Relaxed structures: CoGa

In CoGa, one Ga atom in 16 was replaced by Cu or Ru. All runs used one cell of 32 atoms, in which the atoms and the lattice relaxed.

Cu substituting for Ga in CoGa (Pm-3m), 1 in 16, relaxed in PBE (VASP):
{"group": "Fm-3m", "cell": {"a": 11.513}, "sites": [["Co", "32f", 0.1243, 0.1243, 0.3757], ["Co", "32f", 0.1266, 0.1266, 0.1266], ["Cu", "4a", 0, 0, 0], ["Ga", "4b", 0, 0, 0.5], ["Ga", "8c", 0.25, 0.25, 0.25], ["Ga", "24d", 0, 0.25, 0.25], ["Ga", "24e", 0, 0, 0.2452]]}

Ru substituting for Ga in CoGa (Pm-3m), 1 in 16, spin-polarized, relaxed in PBE (VASP):
{"group": "Fm-3m", "cell": {"a": 11.569}, "sites": [["Co", "32f", 0.1248, 0.1248, 0.3752], ["Co", "32f", 0.1263, 0.1263, 0.1263], ["Ga", "4b", 0, 0, 0.5], ["Ga", "8c", 0.25, 0.25, 0.25], ["Ga", "24d", 0, 0.25, 0.25], ["Ga", "24e", 0, 0, 0.2475], ["Ru", "4a", 0, 0, 0]]}
